Relaxed structures: GaAl3AsSb3

Biaxial strain was applied to GaAl3AsSb3 in the (100) plane. Positive strain is tensile. Indices refer to the conventional cell of the ordered crystal (Cm). The atoms and the rest of the lattice relaxed, so that the only stress is the imposed one.

GaAl3AsSb3 (Cm), relaxed in LDA (SIESTA):
{"group": "Cm", "cell": {"a": 14.074, "b": 4.25, "c": 7.352, "beta": 100.13}, "sites": [["Al", "2a", 0.0034, 0.5, 0.5001], ["Al", "2a", 0.2551, 0, 0.7662], ["Al", "2a", 0.4892, 0.5, 0.9985], ["As", "2a", 0.3113, 0.5, 0.9361], ["Ga", "2a", 0.2522, 0.5, 0.2361], ["Sb", "2a", 0.0618, 0.5, 0.1815], ["Sb", "2a", 0.0642, 0, 0.6951], ["Sb", "2a", 0.3127, 0, 0.4363]]}

GaAl3AsSb3 (Cm), -2% biaxial strain in the (100) plane, relaxed in PBEsol (VASP):
{"group": "Cm", "cell": {"a": 14.293, "b": 4.188, "c": 7.244, "beta": 99.84}, "sites": [["Al", "2a", 0.0126, 0, 0.002], ["Al", "2a", 0.2456, 0.5, 0.2335], ["Al", "2a", 0.4979, 0, 0.5006], ["As", "2a", 0.188, 0, 0.0635], ["Ga", "2a", 0.2488, 0, 0.7646], ["Sb", "2a", 0.1863, 0.5, 0.5633], ["Sb", "2a", 0.4342, 0.5, 0.3036], ["Sb", "2a", 0.4366, 0, 0.8188]]}

GaAl3AsSb3 (Cm), -2% biaxial strain in the (100) plane, relaxed in LDA (SIESTA):
{"group": "Cm", "cell": {"a": 14.216, "b": 4.165, "c": 7.205, "beta": 99.84}, "sites": [["Al", "2a", 0.0121, 0, 0.0018], ["Al", "2a", 0.2459, 0.5, 0.2341], ["Al", "2a", 0.4979, 0, 0.5003], ["As", "2a", 0.1878, 0, 0.064], ["Ga", "2a", 0.2489, 0, 0.7645], ["Sb", "2a", 0.1862, 0.5, 0.5631], ["Sb", "2a", 0.4343, 0.5, 0.3038], ["Sb", "2a", 0.4367, 0, 0.8184]]}

GaAl3AsSb3 (Cm), -1% biaxial strain in the (100) plane, relaxed in PBEsol (VASP):
{"group": "Cm", "cell": {"a": 14.219, "b": 4.23, "c": 7.318, "beta": 99.99}, "sites": [["Al", "2a", 0.0119, 0, 0.0019], ["Al", "2a", 0.2451, 0.5, 0.2334], ["Al", "2a", 0.4972, 0, 0.5003], ["As", "2a", 0.1885, 0, 0.0635], ["Ga", "2a", 0.2482, 0, 0.7643], ["Sb", "2a", 0.1869, 0.5, 0.5636], ["Sb", "2a", 0.4349, 0.5, 0.3042], ["Sb", "2a", 0.4373, 0, 0.8189]]}

GaAl3AsSb3 (Cm), -1% biaxial strain in the (100) plane, relaxed in LDA (SIESTA):
{"group": "Cm", "cell": {"a": 14.144, "b": 4.208, "c": 7.279, "beta": 99.98}, "sites": [["Al", "2a", 0.0115, 0, 0.0017], ["Al", "2a", 0.2454, 0.5, 0.234], ["Al", "2a", 0.4972, 0, 0.5001], ["As", "2a", 0.1883, 0, 0.0639], ["Ga", "2a", 0.2484, 0, 0.7642], ["Sb", "2a", 0.1867, 0.5, 0.5634], ["Sb", "2a", 0.4351, 0.5, 0.3044], ["Sb", "2a", 0.4375, 0, 0.8185]]}

GaAl3AsSb3 (Cm), +1% biaxial strain in the (100) plane, relaxed in PBEsol (VASP):
{"group": "Cm", "cell": {"a": 14.078, "b": 4.316, "c": 7.466, "beta": 100.29}, "sites": [["Al", "2a", 0.004, 0.5, 0.5002], ["Al", "2a", 0.256, 0, 0.767], ["Al", "2a", 0.4895, 0.5, 0.9984], ["As", "2a", 0.3108, 0.5, 0.9366], ["Ga", "2a", 0.2528, 0.5, 0.2361], ["Sb", "2a", 0.0613, 0.5, 0.1812], ["Sb", "2a", 0.0637, 0, 0.6947], ["Sb", "2a", 0.312, 0, 0.4358]]}

GaAl3AsSb3 (Cm), +1% biaxial strain in the (100) plane, relaxed in LDA (SIESTA):
{"group": "Cm", "cell": {"a": 14.006, "b": 4.293, "c": 7.426, "beta": 100.28}, "sites": [["Al", "2a", 0.004, 0.5, 0.5004], ["Al", "2a", 0.2556, 0, 0.7663], ["Al", "2a", 0.4899, 0.5, 0.9987], ["As", "2a", 0.311, 0.5, 0.9362], ["Ga", "2a", 0.2527, 0.5, 0.2363], ["Sb", "2a", 0.0611, 0.5, 0.1815], ["Sb", "2a", 0.0635, 0, 0.6946], ["Sb", "2a", 0.3122, 0, 0.436]]}

GaAl3AsSb3 (Cm), +2% biaxial strain in the (100) plane, relaxed in PBEsol (VASP):
{"group": "Cm", "cell": {"a": 14.01, "b": 4.358, "c": 7.539, "beta": 100.44}, "sites": [["Al", "2a", 0.0046, 0.5, 0.5005], ["Al", "2a", 0.2565, 0, 0.7671], ["Al", "2a", 0.4901, 0.5, 0.9986], ["As", "2a", 0.3104, 0.5, 0.9366], ["Ga", "2a", 0.2533, 0.5, 0.2363], ["Sb", "2a", 0.0606, 0.5, 0.1812], ["Sb", "2a", 0.0631, 0, 0.6942], ["Sb", "2a", 0.3115, 0, 0.4355]]}

GaAl3AsSb3 (Cm), +2% biaxial strain in the (100) plane, relaxed in LDA (SIESTA):
{"group": "Cm", "cell": {"a": 13.94, "b": 4.335, "c": 7.499, "beta": 100.43}, "sites": [["Al", "2a", 0.0046, 0.5, 0.5006], ["Al", "2a", 0.2561, 0, 0.7665], ["Al", "2a", 0.4906, 0.5, 0.9988], ["As", "2a", 0.3106, 0.5, 0.9363], ["Ga", "2a", 0.2531, 0.5, 0.2365], ["Sb", "2a", 0.0604, 0.5, 0.1815], ["Sb", "2a", 0.0629, 0, 0.6941], ["Sb", "2a", 0.3117, 0, 0.4357]]}

GaAl3AsSb3 (Cm), +2% biaxial strain in the (100) plane, other dimensions held, relaxed in PBEsol (VASP):
{"group": "Cm", "cell": {"a": 14.156, "b": 4.358, "c": 7.539, "beta": 100.33}, "sites": [["Al", "2a", 0.0041, 0.5, 0.5003], ["Al", "2a", 0.256, 0, 0.7669], ["Al", "2a", 0.4898, 0.5, 0.9984], ["As", "2a", 0.3109, 0.5, 0.9368], ["Ga", "2a", 0.2528, 0.5, 0.2362], ["Sb", "2a", 0.061, 0.5, 0.1813], ["Sb", "2a", 0.0635, 0, 0.6944], ["Sb", "2a", 0.312, 0, 0.4357]]}

GaAl3AsSb3 (Cm), +2% biaxial strain in the (100) plane, other dimensions held, relaxed in LDA (SIESTA):
{"group": "Cm", "cell": {"a": 14.083, "b": 4.335, "c": 7.499, "beta": 100.33}, "sites": [["Al", "2a", 0.0041, 0.5, 0.5004], ["Al", "2a", 0.2556, 0, 0.7663], ["Al", "2a", 0.4903, 0.5, 0.9986], ["As", "2a", 0.311, 0.5, 0.9365], ["Ga", "2a", 0.2527, 0.5, 0.2365], ["Sb", "2a", 0.0608, 0.5, 0.1815], ["Sb", "2a", 0.0633, 0, 0.6942], ["Sb", "2a", 0.3121, 0, 0.4359]]}
